Orthorhombic TaIrO4 from first principles

TaIrO4 was modelled from TaNbO4 (Cmmm; itself made from NbO2 by substitution) by replacing Nb by Ir.

Method
Quantum ESPRESSO relaxed the cell in PBE, with GBRV 1.5 ultrasoft PBE pseudopotentials, cutoffs of 50 Ry for the orbitals and 400 Ry for the density, and Gaussian smearing of 0.1 eV. That geometry also served for r2SCAN (GPAW). A copy was also relaxed with the machine-learned potential SevenNet-l3i5.

Computing times, on virtual CPUs of a shared server
Method | k-points | One run
PBE (Quantum ESPRESSO) | 8×8×13 | 91 s on 4 CPUs
r2SCAN (GPAW) | 8×8×13 | not given
SevenNet-l3i5 | n/a | under 1 s on 1 CPU
One run is the wall time to compute the 6-atom cell from scratch, at fixed geometry with those k-points, plus any analysis of its bands, orbitals and charges, which differs between methods.

The density of states is a broadened average over interpolated bands, and can be 20% or more from the value at the Fermi level itself.

Properties
Formation energy (eV/atom): PBE gives −1.775
Volume per atom (Å³): PBE gives 11.55, SevenNet-l3i5 gives 11.46
Bulk modulus (GPa): SevenNet-l3i5 gives 274
Density of states at E_F (states/eV per atom): PBE gives 0.25, r2SCAN gives 0.17

It has no band gap in PBE, and the states at the Fermi level are mainly Ir d, O p and Ta d.

Stability
At 0 K, SevenNet-l3i5 finds no imaginary vibration in a supercell of 48 atoms.

Structure
Orthorhombic, Cmmm (No. 65), with a = 6.588 Å, b = 6.665 Å, c = 3.156 Å
O 4i (0, 0.308, 0), 4h (0.197, 0, 1/2)
Ir 2a (0, 0, 0)
Ta 2c (0, 1/2, 1/2)